Relaxed structures: Ti6MoCu

In Ti6MoCu, every Ti atom was replaced by Zr or Hf. Each began in the structure of Ti6MoCu, and the atoms and the lattice relaxed within its symmetry.

Ti6MoCu (Pmmm), relaxed in PBEsol (our DFT code):
{"group": "Pmmm", "cell": {"a": 3.114, "b": 6.003, "c": 6.672}, "sites": [["Cu", "1c", 0, 0, 0.5], ["Mo", "1g", 0, 0.5, 0.5], ["Ti", "1a", 0, 0, 0], ["Ti", "1e", 0, 0.5, 0], ["Ti", "4v", 0.5, 0.253, 0.2697]]}

Ti6MoCu (Pmmm), relaxed in BEEF-vdW (VASP):
{"group": "Pmmm", "cell": {"a": 3.155, "b": 6.095, "c": 6.767}, "sites": [["Cu", "1c", 0, 0, 0.5], ["Mo", "1g", 0, 0.5, 0.5], ["Ti", "1a", 0, 0, 0], ["Ti", "1e", 0, 0.5, 0], ["Ti", "4v", 0.5, 0.2539, 0.2687]]}

Ti6MoCu (Pmmm), relaxed in HISS (our DFT code):
{"group": "Pmmm", "cell": {"a": 3.122, "b": 6.042, "c": 6.832}, "sites": [["Cu", "1c", 0, 0, 0.5], ["Mo", "1g", 0, 0.5, 0.5], ["Ti", "1a", 0, 0, 0], ["Ti", "1e", 0, 0.5, 0], ["Ti", "4v", 0.5, 0.2566, 0.2741]]}

Ti6MoCu (Pmmm), relaxed in HSE06 (our DFT code):
{"group": "Pmmm", "cell": {"a": 3.127, "b": 6.045, "c": 6.823}, "sites": [["Cu", "1c", 0, 0, 0.5], ["Mo", "1g", 0, 0.5, 0.5], ["Ti", "1a", 0, 0, 0], ["Ti", "1e", 0, 0.5, 0], ["Ti", "4v", 0.5, 0.2563, 0.2731]]}

Zr6MoCu (Pmmm), relaxed in PBEsol (our DFT code):
{"group": "Pmmm", "cell": {"a": 3.311, "b": 6.449, "c": 7.411}, "sites": [["Cu", "1c", 0, 0, 0.5], ["Mo", "1g", 0, 0.5, 0.5], ["Zr", "1a", 0, 0, 0], ["Zr", "1e", 0, 0.5, 0], ["Zr", "4v", 0.5, 0.2524, 0.2812]]}

Zr6MoCu (Pmmm), relaxed in BEEF-vdW (VASP):
{"group": "Pmmm", "cell": {"a": 3.361, "b": 6.56, "c": 7.536}, "sites": [["Cu", "1c", 0, 0, 0.5], ["Mo", "1g", 0, 0.5, 0.5], ["Zr", "1a", 0, 0, 0], ["Zr", "1e", 0, 0.5, 0], ["Zr", "4v", 0.5, 0.2534, 0.2811]]}

Zr6MoCu (Pmmm), relaxed in r2SCAN+SOC (our DFT code):
{"group": "Pmmm", "cell": {"a": 3.35, "b": 6.532, "c": 7.524}, "sites": [["Cu", "1c", 0, 0, 0.5], ["Mo", "1g", 0, 0.5, 0.5], ["Zr", "1a", 0, 0, 0], ["Zr", "1e", 0, 0.5, 0], ["Zr", "4v", 0.5, 0.253, 0.2831]]}

Zr6MoCu (Pmmm), relaxed in HSE06 (our DFT code):
{"group": "Pmmm", "cell": {"a": 3.348, "b": 6.522, "c": 7.555}, "sites": [["Cu", "1c", 0, 0, 0.5], ["Mo", "1g", 0, 0.5, 0.5], ["Zr", "1a", 0, 0, 0], ["Zr", "1e", 0, 0.5, 0], ["Zr", "4v", 0.5, 0.2554, 0.2842]]}

Hf6MoCu (Pmmm), relaxed in PBEsol (our DFT code):
{"group": "Pmmm", "cell": {"a": 3.282, "b": 6.378, "c": 7.35}, "sites": [["Cu", "1c", 0, 0, 0.5], ["Hf", "1a", 0, 0, 0], ["Hf", "1e", 0, 0.5, 0], ["Hf", "4v", 0.5, 0.2523, 0.2807], ["Mo", "1g", 0, 0.5, 0.5]]}

Hf6MoCu (Pmmm), relaxed in BEEF-vdW (VASP):
{"group": "Pmmm", "cell": {"a": 3.325, "b": 6.476, "c": 7.472}, "sites": [["Cu", "1c", 0, 0, 0.5], ["Hf", "1a", 0, 0, 0], ["Hf", "1e", 0, 0.5, 0], ["Hf", "4v", 0.5, 0.2534, 0.281], ["Mo", "1g", 0, 0.5, 0.5]]}

Hf6MoCu (Pmmm), relaxed in r2SCAN+SOC (our DFT code):
{"group": "Pmmm", "cell": {"a": 3.307, "b": 6.44, "c": 7.442}, "sites": [["Cu", "1c", 0, 0, 0.5], ["Hf", "1a", 0, 0, 0], ["Hf", "1e", 0, 0.5, 0], ["Hf", "4v", 0.5, 0.2526, 0.2826], ["Mo", "1g", 0, 0.5, 0.5]]}

Hf6MoCu (Pmmm), relaxed in HISS (our DFT code):
{"group": "Pmmm", "cell": {"a": 3.314, "b": 6.485, "c": 7.579}, "sites": [["Cu", "1c", 0, 0, 0.5], ["Hf", "1a", 0, 0, 0], ["Hf", "1e", 0, 0.5, 0], ["Hf", "4v", 0.5, 0.2552, 0.286], ["Mo", "1g", 0, 0.5, 0.5]]}

Hf6MoCu (Pmmm), relaxed in HSE06 (our DFT code):
{"group": "Pmmm", "cell": {"a": 3.321, "b": 6.461, "c": 7.542}, "sites": [["Cu", "1c", 0, 0, 0.5], ["Hf", "1a", 0, 0, 0], ["Hf", "1e", 0, 0.5, 0], ["Hf", "4v", 0.5, 0.2548, 0.2845], ["Mo", "1g", 0, 0.5, 0.5]]}

Hf6MoCu (Pmmm), held on the lattice of Ti6MoCu, relaxed in r2SCAN (our DFT code):
{"group": "Pmmm", "cell": {"a": 3.142, "b": 6.067, "c": 6.752}, "sites": [["Cu", "1c", 0, 0, 0.5], ["Hf", "1a", 0, 0, 0], ["Hf", "1e", 0, 0.5, 0], ["Hf", "4v", 0.5, 0.2486, 0.2736], ["Mo", "1g", 0, 0.5, 0.5]]}

Hf6MoCu (Pmmm), held on the lattice of Ti6MoCu, relaxed in PBEsol (our DFT code):
{"group": "Pmmm", "cell": {"a": 3.114, "b": 6.004, "c": 6.671}, "sites": [["Cu", "1c", 0, 0, 0.5], ["Hf", "1a", 0, 0, 0], ["Hf", "1e", 0, 0.5, 0], ["Hf", "4v", 0.5, 0.2482, 0.2722], ["Mo", "1g", 0, 0.5, 0.5]]}

Hf6MoCu (Pmmm), held on the lattice of Ti6MoCu, relaxed in BEEF-vdW (VASP):
{"group": "Pmmm", "cell": {"a": 3.153, "b": 6.089, "c": 6.778}, "sites": [["Cu", "1c", 0, 0, 0.5], ["Hf", "1a", 0, 0, 0], ["Hf", "1e", 0, 0.5, 0], ["Hf", "4v", 0.5, 0.2488, 0.2734], ["Mo", "1g", 0, 0.5, 0.5]]}

Hf6MoCu (Pmmm), held on the lattice of Ti6MoCu, relaxed in r2SCAN+SOC (our DFT code):
{"group": "Pmmm", "cell": {"a": 3.14, "b": 6.066, "c": 6.757}, "sites": [["Cu", "1c", 0, 0, 0.5], ["Hf", "1a", 0, 0, 0], ["Hf", "1e", 0, 0.5, 0], ["Hf", "4v", 0.5, 0.2485, 0.2737], ["Mo", "1g", 0, 0.5, 0.5]]}

Hf6MoCu (Pmmm), held on the lattice of Ti6MoCu, relaxed in HSE06 (our DFT code):
{"group": "Pmmm", "cell": {"a": 3.128, "b": 6.044, "c": 6.823}, "sites": [["Cu", "1c", 0, 0, 0.5], ["Hf", "1a", 0, 0, 0], ["Hf", "1e", 0, 0.5, 0], ["Hf", "4v", 0.5, 0.2498, 0.2749], ["Mo", "1g", 0, 0.5, 0.5]]}
